Relaxed structures: Al2AsSb

In Al2AsSb, one Sb atom in 8 was replaced by P, Se or Sn. All runs used one cell of 32 atoms, in which the atoms and the lattice relaxed.

P substituting for Sb in Al2AsSb (P-4m2), 1 in 8, relaxed in PBEsol (VASP):
{"group": "I-42m", "cell": {"a": 11.756, "c": 11.766}, "sites": [["Al", "8i", 0.1153, 0.1153, 0.623], ["Al", "8i", 0.1261, 0.1261, 0.1357], ["Al", "16j", 0.1248, 0.3728, 0.8636], ["As", "16j", 0.0002, 0.2466, 0.7458], ["P", "2b", 0, 0, 0.5], ["Sb", "2a", 0, 0, 0], ["Sb", "4c", 0, 0.5, 0], ["Sb", "8i", 0.2477, 0.2477, 0.5005]]}

Se substituting for Sb in Al2AsSb (P-4m2), 1 in 8, relaxed in PBEsol (VASP):
{"group": "I-42m", "cell": {"a": 11.762, "c": 11.842}, "sites": [["Al", "8i", 0.1198, 0.1198, 0.6346], ["Al", "8i", 0.1263, 0.1263, 0.1343], ["Al", "16j", 0.124, 0.3751, 0.8634], ["As", "16j", 0.0011, 0.2482, 0.2512], ["Sb", "2a", 0, 0, 0], ["Sb", "4c", 0, 0.5, 0], ["Sb", "8i", 0.2463, 0.2463, 0.4993], ["Se", "2b", 0, 0, 0.5]]}

Sn substituting for Sb in Al2AsSb (P-4m2), 1 in 8, relaxed in PBEsol (VASP):
{"group": "I-42m", "cell": {"a": 11.828, "c": 11.908}, "sites": [["Al", "8i", 0.1227, 0.1227, 0.636], ["Al", "8i", 0.1255, 0.1255, 0.1346], ["Al", "16j", 0.1243, 0.3743, 0.3657], ["As", "16j", 0.0002, 0.2506, 0.7513], ["Sb", "2a", 0, 0, 0], ["Sb", "4c", 0, 0.5, 0], ["Sb", "8i", 0.2487, 0.2487, 0.5004], ["Sn", "2b", 0, 0, 0.5]]}
